Relaxed structures: Sn5Ge4Si

One point defect at a time was put into Sn5Ge4Si: Sn vacancy (site 2 of 5); Sn vacancy (site 5 of 5). The perfect cell has 30 atoms. Its lattice was held, and the atoms relaxed.

A neutral Sn vacancy (site 2 of 5) in Sn5Ge4Si (Cm), 30-atom cell, relaxed in r2SCAN:
29
Lattice="-7.1427 -6.4583 -0.015 7.1427 -6.4583 0.015 -5.1755 0 9.1942" pbc="T T T"
Sn 0.692 -6.505 1.296
Sn 0.692 -2.106 1.296
Sn 0.528 -10.764 1.382
Ge -3.8 -8.698 1.609
Ge 3.343 -6.371 1.624
Ge -3.9 -4.306 1.561
Sn -3.325 -6.475 2.982
Sn -3.325 -2.136 2.982
Sn -3.587 -10.764 3.34
Sn -0.606 -6.43 3.855
Sn -0.606 -2.182 3.855
Sn -0.739 -10.764 3.955
Ge 0.229 -4.306 5.24
Ge -0.077 -8.585 5.334
Ge -7.22 -6.484 5.319
Sn -4.57 -6.672 5.523
Sn -4.57 -1.94 5.523
Sn -3.791 -12.379 6.937
Sn -3.791 -9.149 6.937
Sn -3.716 -4.306 6.96
Si -1.077 -4.306 7.35
Si -1.202 -8.641 7.482
Si -8.344 -6.428 7.467
Ge -7.76 -8.641 8.615
Ge -0.618 -6.428 8.63
Ge -7.688 -4.306 8.643
Ge -5.306 -8.649 9.117
Ge 1.837 -6.421 9.132
Ge -5.234 -4.306 9.183

A neutral Sn vacancy (site 2 of 5) in Sn5Ge4Si (Cm), 30-atom cell, relaxed in PBEsol:
29
Lattice="-7.1191 -6.4362 -0.0208 7.1191 -6.4362 0.0208 -5.1508 0 9.1698" pbc="T T T"
Sn 0.691 -6.491 1.305
Sn 0.691 -2.091 1.305
Sn 0.51 -10.727 1.352
Ge -3.901 -4.291 1.536
Ge -3.779 -8.692 1.638
Ge 3.341 -6.325 1.658
Sn -3.302 -6.444 2.969
Sn -3.302 -2.138 2.969
Sn -3.624 -10.727 3.442
Sn -0.747 -10.727 3.935
Sn -0.588 -6.363 3.874
Sn -0.588 -2.218 3.874
Ge -0.087 -8.549 5.317
Ge -7.206 -6.469 5.297
Ge 0.416 -4.291 5.271
Sn -4.556 -6.628 5.504
Sn -4.556 -1.953 5.504
Sn -3.799 -12.319 6.851
Sn -3.799 -9.135 6.851
Sn -3.678 -4.291 6.953
Si -1.043 -4.291 7.312
Si -8.34 -6.41 7.442
Si -1.22 -8.608 7.463
Ge -7.743 -8.616 8.591
Ge -0.624 -6.402 8.612
Ge -7.665 -4.291 8.598
Ge -5.282 -8.606 9.058
Ge 1.837 -6.411 9.079
Ge -5.21 -4.291 9.165

A neutral Sn vacancy (site 5 of 5) in Sn5Ge4Si (Cm), 30-atom cell, relaxed in r2SCAN:
29
Lattice="-7.1427 -6.4583 -0.015 7.1427 -6.4583 0.015 -5.1755 0 9.1942" pbc="T T T"
Ge -0.11 -8.322 0.261
Ge -0.11 -4.595 0.261
Sn 0.615 -10.71 1.301
Sn 0.615 -2.207 1.301
Ge -3.867 -8.597 1.522
Ge -3.867 -4.32 1.522
Ge 3.191 -6.458 1.615
Sn -3.17 -6.458 2.945
Sn -3.344 -10.743 3.004
Sn -3.344 -2.173 3.004
Sn -0.301 -6.458 3.301
Sn -0.605 -10.773 3.87
Sn -0.605 -2.144 3.87
Ge -0.161 -8.497 5.197
Ge -0.161 -4.419 5.197
Ge -7.185 -6.458 5.311
Sn -4.68 -10.699 5.518
Sn -4.508 -6.458 5.476
Sn -4.68 -2.218 5.518
Sn -10.898 -6.458 7
Sn -3.806 -8.575 7.224
Sn -3.806 -4.341 7.224
Si -1.173 -8.584 7.424
Si -1.173 -4.333 7.424
Si -8.292 -6.458 7.472
Ge -7.668 -8.613 8.627
Ge -7.668 -4.304 8.627
Ge -0.636 -6.458 8.656
Ge 1.821 -6.458 9.195

A neutral Sn vacancy (site 5 of 5) in Sn5Ge4Si (Cm), 30-atom cell, relaxed in PBEsol:
29
Lattice="-7.1191 -6.4362 -0.0208 7.1191 -6.4362 0.0208 -5.1508 0 9.1698" pbc="T T T"
Ge 6.949 -6.436 0.022
Ge -0.08 -8.154 0.332
Ge -0.08 -4.719 0.332
Sn 0.615 -10.635 1.272
Sn 0.615 -2.237 1.272
Ge -3.84 -8.583 1.52
Ge -3.84 -4.289 1.52
Ge 2.884 -6.436 1.57
Sn -3.127 -6.436 2.929
Sn -3.333 -10.768 2.962
Sn -3.333 -2.105 2.962
Sn -0.218 -6.436 3.184
Sn -0.602 -10.732 3.85
Sn -0.602 -2.141 3.85
Ge -0.165 -8.443 5.163
Ge -0.165 -4.43 5.163
Ge -7.135 -6.436 5.297
Sn -4.657 -10.632 5.486
Sn -4.457 -6.436 5.471
Sn -4.657 -2.24 5.486
Sn -10.87 -6.436 6.974
Sn -3.768 -8.554 7.256
Sn -3.768 -4.319 7.256
Si -1.135 -8.558 7.42
Si -1.135 -4.315 7.42
Si -8.261 -6.436 7.457
Ge -7.604 -8.577 8.606
Ge -7.604 -4.295 8.606
Ge -0.673 -6.436 8.691
